Relaxed structures: Ge7Se6Te

In Ge7Se6Te, every Ge atom was replaced by Cd, Sn or Pb. Each began in the structure of Ge7Se6Te, and the atoms and the lattice relaxed within its symmetry.

Cd7Se6Te (C2/m), unstable to distortion according to a learned potential, relaxed in PBEsol (VASP):
{"group": "C2/m", "cell": {"a": 17.602, "b": 3.999, "c": 9.915, "beta": 111.97}, "sites": [["Cd", "2d", 0, 0.5, 0.5], ["Cd", "4i", 0.0763, 0, 0.2348], ["Cd", "4i", 0.1465, 0.5, 0.9224], ["Cd", "4i", 0.217, 0, 0.6512], ["Se", "4i", 0.0715, 0, 0.7067], ["Se", "4i", 0.1471, 0.5, 0.4323], ["Se", "4i", 0.2147, 0, 0.1401], ["Te", "2b", 0, 0.5, 0]]}

Sn7Se6Te (C2/m), relaxed in r2SCAN (VASP):
{"group": "C2/m", "cell": {"a": 18.728, "b": 4.296, "c": 10.495, "beta": 111.94}, "sites": [["Se", "4i", 0.0723, 0, 0.7132], ["Se", "4i", 0.1454, 0.5, 0.4379], ["Se", "4i", 0.2102, 0, 0.1414], ["Sn", "2d", 0, 0.5, 0.5], ["Sn", "4i", 0.0761, 0, 0.2277], ["Sn", "4i", 0.1461, 0.5, 0.9255], ["Sn", "4i", 0.2142, 0, 0.6451], ["Te", "2b", 0, 0.5, 0]]}

Pb7Se6Te (C2/m), relaxed in r2SCAN (VASP):
{"group": "C2/m", "cell": {"a": 19.203, "b": 4.405, "c": 10.784, "beta": 112.0}, "sites": [["Pb", "2d", 0, 0.5, 0.5], ["Pb", "4i", 0.0755, 0, 0.2281], ["Pb", "4i", 0.146, 0.5, 0.9247], ["Pb", "4i", 0.2152, 0, 0.6463], ["Se", "4i", 0.0721, 0, 0.7129], ["Se", "4i", 0.1452, 0.5, 0.4372], ["Se", "4i", 0.2112, 0, 0.1415], ["Te", "2b", 0, 0.5, 0]]}

Sn7Se6Te (C2/m), held on the lattice of Ge7Se6Te, relaxed in r2SCAN (VASP):
{"group": "C2/m", "cell": {"a": 17.505, "b": 4.012, "c": 9.81, "beta": 111.99}, "sites": [["Se", "4i", 0.0728, 0, 0.7129], ["Se", "4i", 0.1466, 0.5, 0.4413], ["Se", "4i", 0.2078, 0, 0.1401], ["Sn", "2d", 0, 0.5, 0.5], ["Sn", "4i", 0.0743, 0, 0.2309], ["Sn", "4i", 0.147, 0.5, 0.924], ["Sn", "4i", 0.2177, 0, 0.6492], ["Te", "2b", 0, 0.5, 0]]}
